Monoclinic Sr2Ni2Pd4Sn from first principles

Sr2Ni2Pd4Sn was modelled from Sr2Pd6Sn (C2/m) by replacing 33.3% of the Pd by Ni in an ordered pattern.

How was it computed?
r2SCAN: meta-GGA DFT, gave the structure
HSE06: hybrid DFT, relaxed for itself
PBEsol: plane-wave DFT, relaxed for itself

Computing times, on virtual CPUs of a shared AMD EPYC server
Method | k-points | One run
r2SCAN | 6×6×5 | 2.4 min on 1 CPU
PBEsol | 6×6×5 | 84 s on 1 CPU
HSE06 | 6×6×5 | 3.8 min on 6 CPUs
One run is the wall time to compute the 9-atom cell from scratch, at fixed geometry with those k-points, plus any analysis of its bands, orbitals and charges, which differs between methods.

The properties listed below are for a state with no moment on Ni. HSE06 tends to make a metal's bands too wide and its moments too large, so a GGA is often nearer to measurement. The density of states is a broadened average over interpolated bands, and can be 20% or more from the value at the Fermi level itself.

What does the calculation predict?
Property | r2SCAN | HSE06 | PBEsol
Formation energy (eV/atom) | −0.370 | −0.450 | −0.358
Volume per atom (Å³) | 19.07 | 19.18 | 18.55
Bulk modulus (GPa) | 96 | n/a | 101
Density of states within 0.4 eV of E_F (states/eV per atom) | 0.57 | 0.28 | 0.64
Shear modulus (GPa) | 28 | n/a | 31
Debye temperature from elasticity (K) | 232 | n/a | 244

It has no band gap in r2SCAN, and the states at the Fermi level are mainly Ni d and Pd d. It has none in HSE06 either.

What is known of its stability?
At 0 K, PBEsol finds no imaginary vibration at the zone centre, though the machine-learned potential PET-OMat-S finds a vibration that is very soft or unstable. Its r2SCAN energy of mixing from Sr2Pd6Sn and Sr2Ni6Sn in the C2/m structure is +26 meV/atom.

Where are the atoms?
data_Sr2Ni2Pd4Sn
_symmetry_space_group_name_H-M 'C2'
_symmetry_Int_Tables_number 5
_cell_length_a 10.097
_cell_length_b 5.685
_cell_length_c 6.239
_cell_angle_alpha 90
_cell_angle_beta 106.59
_cell_angle_gamma 90
loop_
_atom_site_label
_atom_site_fract_x
_atom_site_fract_y
_atom_site_fract_z
Sr1 0.3611 0.0022 0.1732
Pd1 0.1195 0.0005 0.6703
Ni1 0.1476 0.2595 0.3317
Pd2 0.1421 0.7271 0.3239
Sn1 0 0.0214 0